Relaxed structures: Cd2SSe

In Cd2SSe, a fraction x of the Se atoms was replaced by Te. Every composition used one cell of 8 atoms with 2 of these sites, and the atoms and the lattice relaxed.

Cd2SSe (I41/amd), relaxed in LDA (GPAW):
{"group": "I4_1/amd", "origin": 2, "cell": {"a": 5.455, "c": 10.885}, "sites": [["Cd", "8e", 0, 0.25, 0.1321], ["S", "4b", 0, 0.25, 0.375], ["Se", "4a", 0, 0.25, 0.875]]}

Cd2SSe (I41/amd), relaxed in LAK (VASP):
{"group": "I4_1/amd", "origin": 2, "cell": {"a": 5.684, "c": 11.34}, "sites": [["Cd", "8e", 0, 0.25, 0.1321], ["S", "4b", 0, 0.25, 0.375], ["Se", "4a", 0, 0.25, 0.875]]}

Cd2SSe (I41/amd), relaxed in optB88-vdW (CP2K):
{"group": "I4_1/amd", "origin": 2, "cell": {"a": 5.659, "c": 11.298}, "sites": [["Cd", "8e", 0, 0.25, 0.1322], ["S", "4b", 0, 0.25, 0.375], ["Se", "4a", 0, 0.25, 0.875]]}

Cd4S2TeSe (I-4m2), unstable to distortion according to a learned potential, relaxed in r2SCAN (our DFT code):
{"group": "I-4m2", "cell": {"a": 5.702, "c": 11.305}, "sites": [["Cd", "4e", 0, 0, 0.2665], ["Cd", "4f", 0, 0.5, 0.5089], ["S", "2b", 0, 0, 0.5], ["S", "2d", 0, 0.5, 0.75], ["Se", "2c", 0, 0.5, 0.25], ["Te", "2a", 0, 0, 0]]}

Cd4S2TeSe (I-4m2), unstable to distortion according to a learned potential, relaxed in PBEsol (our DFT code):
{"group": "I-4m2", "cell": {"a": 5.641, "c": 11.172}, "sites": [["Cd", "4e", 0, 0, 0.2663], ["Cd", "4f", 0, 0.5, 0.5088], ["S", "2b", 0, 0, 0.5], ["S", "2d", 0, 0.5, 0.75], ["Se", "2c", 0, 0.5, 0.25], ["Te", "2a", 0, 0, 0]]}

Cd4S2TeSe (I-4m2), unstable to distortion according to a learned potential, relaxed in LDA (GPAW):
{"group": "I-4m2", "cell": {"a": 5.57, "c": 11.038}, "sites": [["Cd", "4e", 0, 0, 0.2658], ["Cd", "4f", 0, 0.5, 0.5084], ["S", "2b", 0, 0, 0.5], ["S", "2d", 0, 0.5, 0.75], ["Se", "2c", 0, 0.5, 0.25], ["Te", "2a", 0, 0, 0]]}

Cd4S2TeSe (I-4m2), unstable to distortion according to a learned potential, relaxed in LAK (VASP):
{"group": "I-4m2", "cell": {"a": 5.82, "c": 11.511}, "sites": [["Cd", "4e", 0, 0, 0.2675], ["Cd", "4f", 0, 0.5, 0.5088], ["S", "2b", 0, 0, 0.5], ["S", "2d", 0, 0.5, 0.75], ["Se", "2c", 0, 0.5, 0.25], ["Te", "2a", 0, 0, 0]]}

Cd4S2TeSe (I-4m2), unstable to distortion according to a learned potential, relaxed in TM (VASP):
{"group": "I-4m2", "cell": {"a": 5.658, "c": 11.236}, "sites": [["Cd", "4e", 0, 0, 0.2659], ["Cd", "4f", 0, 0.5, 0.5084], ["S", "2b", 0, 0, 0.5], ["S", "2d", 0, 0.5, 0.75], ["Se", "2c", 0, 0.5, 0.25], ["Te", "2a", 0, 0, 0]]}

Cd4S2TeSe (I-4m2), unstable to distortion according to a learned potential, relaxed in HSE06 (our DFT code):
{"group": "I-4m2", "cell": {"a": 5.702, "c": 11.297}, "sites": [["Cd", "4e", 0, 0, 0.2667], ["Cd", "4f", 0, 0.5, 0.5092], ["S", "2b", 0, 0, 0.5], ["S", "2d", 0, 0.5, 0.75], ["Se", "2c", 0, 0.5, 0.25], ["Te", "2a", 0, 0, 0]]}

Cd4S2TeSe (I-4m2), unstable to distortion according to a learned potential, relaxed in optB88-vdW (CP2K):
{"group": "I-4m2", "cell": {"a": 5.788, "c": 11.47}, "sites": [["Cd", "4e", 0, 0, 0.2665], ["Cd", "4f", 0, 0.5, 0.5087], ["S", "2b", 0, 0, 0.5], ["S", "2d", 0, 0.5, 0.75], ["Se", "2c", 0, 0.5, 0.25], ["Te", "2a", 0, 0, 0]]}

Cd2STe (I41/amd), unstable to distortion according to a learned potential, relaxed in r2SCAN (our DFT code):
{"group": "I4_1/amd", "origin": 2, "cell": {"a": 5.803, "c": 11.532}, "sites": [["Cd", "8e", 0, 0.25, 0.1445], ["S", "4b", 0, 0.25, 0.375], ["Te", "4a", 0, 0.25, 0.875]]}

Cd2STe (I41/amd), unstable to distortion according to a learned potential, relaxed in PBEsol (our DFT code):
{"group": "I4_1/amd", "origin": 2, "cell": {"a": 5.741, "c": 11.363}, "sites": [["Cd", "8e", 0, 0.25, 0.1436], ["S", "4b", 0, 0.25, 0.375], ["Te", "4a", 0, 0.25, 0.875]]}

Cd2STe (I41/amd), unstable to distortion according to a learned potential, relaxed in LAK (VASP):
{"group": "I4_1/amd", "origin": 2, "cell": {"a": 5.93, "c": 11.744}, "sites": [["Cd", "8e", 0, 0.25, 0.1447], ["S", "4b", 0, 0.25, 0.375], ["Te", "4a", 0, 0.25, 0.875]]}

Cd2STe (I41/amd), unstable to distortion according to a learned potential, relaxed in HSE06 (our DFT code):
{"group": "I4_1/amd", "origin": 2, "cell": {"a": 5.799, "c": 11.53}, "sites": [["Cd", "8e", 0, 0.25, 0.1449], ["S", "4b", 0, 0.25, 0.375], ["Te", "4a", 0, 0.25, 0.875]]}
